Relaxed structures: Cr2ZrCN2

Biaxial strain was applied to Cr2ZrCN2 in the (001) plane. Positive strain is tensile. The atoms and the rest of the lattice relaxed, so that the only stress is the imposed one.

Cr2ZrCN2 (I4mm), spin-polarized, relaxed in r2SCAN (VASP):
{"group": "I4mm", "cell": {"a": 3.097, "c": 13.047}, "sites": [["C", "2a", 0, 0, 0.8252], ["Cr", "2a", 0, 0, 0.3297], ["Cr", "2a", 0, 0, 0.674], ["N", "2a", 0, 0, 0.1717], ["N", "2a", 0, 0, 0.4991], ["Zr", "2a", 0, 0, 0.0003]]}

Cr2ZrCN2 (I4mm), spin-polarized, relaxed in PBEsol (VASP):
{"group": "I4mm", "cell": {"a": 3.035, "c": 12.83}, "sites": [["C", "2a", 0, 0, 0.825], ["Cr", "2a", 0, 0, 0.3225], ["Cr", "2a", 0, 0, 0.6776], ["N", "2a", 0, 0, 0.1735], ["N", "2a", 0, 0, 0.5015], ["Zr", "2a", 0, 0, 0.9999]]}

Cr2ZrCN2 (I4mm), -1.2% biaxial strain in the (001) plane, spin-polarized, relaxed in r2SCAN (VASP):
{"group": "I4mm", "cell": {"a": 3.06, "c": 13.112}, "sites": [["C", "2a", 0, 0, 0.8253], ["Cr", "2a", 0, 0, 0.3295], ["Cr", "2a", 0, 0, 0.6743], ["N", "2a", 0, 0, 0.1716], ["N", "2a", 0, 0, 0.4989], ["Zr", "2a", 0, 0, 0.0003]]}

Cr2ZrCN2 (I4mm), -1.2% biaxial strain in the (001) plane, spin-polarized, relaxed in PBEsol (VASP):
{"group": "I4mm", "cell": {"a": 2.999, "c": 12.895}, "sites": [["C", "2a", 0, 0, 0.8252], ["Cr", "2a", 0, 0, 0.322], ["Cr", "2a", 0, 0, 0.6778], ["N", "2a", 0, 0, 0.1733], ["N", "2a", 0, 0, 0.5024], ["Zr", "2a", 0, 0, 0.9992]]}

Cr2ZrCN2 (I4mm), -2.4% biaxial strain in the (001) plane, spin-polarized, relaxed in r2SCAN (VASP):
{"group": "I4mm", "cell": {"a": 3.023, "c": 13.183}, "sites": [["C", "2a", 0, 0, 0.8252], ["Cr", "2a", 0, 0, 0.3296], ["Cr", "2a", 0, 0, 0.6746], ["N", "2a", 0, 0, 0.1716], ["N", "2a", 0, 0, 0.4987], ["Zr", "2a", 0, 0, 0.0003]]}

Cr2ZrCN2 (I4mm), -2.4% biaxial strain in the (001) plane, spin-polarized, relaxed in PBEsol (VASP):
{"group": "I4mm", "cell": {"a": 2.963, "c": 12.983}, "sites": [["C", "2a", 0, 0, 0.8253], ["Cr", "2a", 0, 0, 0.3208], ["Cr", "2a", 0, 0, 0.6779], ["N", "2a", 0, 0, 0.1731], ["N", "2a", 0, 0, 0.5052], ["Zr", "2a", 0, 0, 0.9978]]}

Cr2ZrCN2 (I4mm), -3.6% biaxial strain in the (001) plane, other dimensions held, spin-polarized, relaxed in r2SCAN (VASP):
{"group": "I4mm", "cell": {"a": 2.985, "c": 13.048}, "sites": [["C", "2a", 0, 0, 0.8251], ["Cr", "2a", 0, 0, 0.3296], ["Cr", "2a", 0, 0, 0.6739], ["N", "2a", 0, 0, 0.172], ["N", "2a", 0, 0, 0.4991], ["Zr", "2a", 0, 0, 0.0003]]}

Cr2ZrCN2 (I4mm), -3.6% biaxial strain in the (001) plane, other dimensions held, spin-polarized, relaxed in PBEsol (VASP):
{"group": "I4mm", "cell": {"a": 2.926, "c": 12.83}, "sites": [["C", "2a", 0, 0, 0.8252], ["Cr", "2a", 0, 0, 0.3217], ["Cr", "2a", 0, 0, 0.6767], ["N", "2a", 0, 0, 0.1731], ["N", "2a", 0, 0, 0.5059], ["Zr", "2a", 0, 0, 0.9973]]}
